Relaxed structures: MoN

In MoN, every N atom was replaced by C, P or S. Each began in the structure of MoN, and the atoms and the lattice relaxed within its symmetry.

MoC (P63/mmc), relaxed in PBEsol (VASP):
{"group": "P6_3/mmc", "cell": {"a": 2.927, "c": 5.384}, "sites": [["C", "2a", 0, 0, 0], ["Mo", "2c", "1/3", "2/3", 0.25]]}

MoP (P63/mmc), unstable to distortion according to a learned potential, relaxed in PBEsol (VASP):
{"group": "P6_3/mmc", "cell": {"a": 3.082, "c": 6.89}, "sites": [["Mo", "2c", "1/3", "2/3", 0.25], ["P", "2a", 0, 0, 0]]}

MoS (P63/mmc), relaxed in PBEsol (VASP):
{"group": "P6_3/mmc", "cell": {"a": 3.023, "c": 7.075}, "sites": [["Mo", "2c", "1/3", "2/3", 0.25], ["S", "2a", 0, 0, 0]]}

MoC (P63/mmc), held on the lattice of MoN, relaxed in PBEsol (VASP):
{"group": "P6_3/mmc", "cell": {"a": 2.897, "c": 5.435}, "sites": [["C", "2a", 0, 0, 0], ["Mo", "2c", "1/3", "2/3", 0.25]]}
